Relaxed structures: K3Ag3Bi2

In K3Ag3Bi2, every Ag atom was replaced by Li, Rb or In. Each began in the structure of K3Ag3Bi2, and the atoms and the lattice relaxed within its symmetry.

K3Rb3Bi2 (P-6m2), relaxed in PBEsol:
{"group": "P-6m2", "cell": {"a": 6.268, "c": 11.105}, "sites": [["Bi", "1c", "1/3", "2/3", 0], ["Bi", "1f", "2/3", "1/3", 0.5], ["K", "1b", 0, 0, 0.5], ["K", "2i", "2/3", "1/3", 0.1694], ["Rb", "1a", 0, 0, 0], ["Rb", "2h", "1/3", "2/3", 0.3323]]}

K3In3Bi2 (P-6m2), unstable to distortion according to a learned potential, relaxed in r2SCAN:
{"group": "P-6m2", "cell": {"a": 5.782, "c": 10.487}, "sites": [["Bi", "1c", "1/3", "2/3", 0], ["Bi", "1f", "2/3", "1/3", 0.5], ["In", "1a", 0, 0, 0], ["In", "2h", "1/3", "2/3", 0.3513], ["K", "1b", 0, 0, 0.5], ["K", "2i", "2/3", "1/3", 0.1718]]}

K3In3Bi2 (P-6m2), unstable to distortion according to a learned potential, relaxed in PBEsol:
{"group": "P-6m2", "cell": {"a": 5.71, "c": 10.26}, "sites": [["Bi", "1c", "1/3", "2/3", 0], ["Bi", "1f", "2/3", "1/3", 0.5], ["In", "1a", 0, 0, 0], ["In", "2h", "1/3", "2/3", 0.347], ["K", "1b", 0, 0, 0.5], ["K", "2i", "2/3", "1/3", 0.171]]}

K3In3Bi2 (P-6m2), held on the lattice of K3Ag3Bi2, relaxed in r2SCAN:
{"group": "P-6m2", "cell": {"a": 5.444, "c": 9.885}, "sites": [["Bi", "1c", "1/3", "2/3", 0], ["Bi", "1f", "2/3", "1/3", 0.5], ["In", "1a", 0, 0, 0], ["In", "2h", "1/3", "2/3", 0.3386], ["K", "1b", 0, 0, 0.5], ["K", "2i", "2/3", "1/3", 0.1685]]}

K3In3Bi2 (P-6m2), held on the lattice of K3Ag3Bi2, relaxed in PBEsol:
{"group": "P-6m2", "cell": {"a": 5.367, "c": 9.746}, "sites": [["Bi", "1c", "1/3", "2/3", 0], ["Bi", "1f", "2/3", "1/3", 0.5], ["In", "1a", 0, 0, 0], ["In", "2h", "1/3", "2/3", 0.3376], ["K", "1b", 0, 0, 0.5], ["K", "2i", "2/3", "1/3", 0.1688]]}
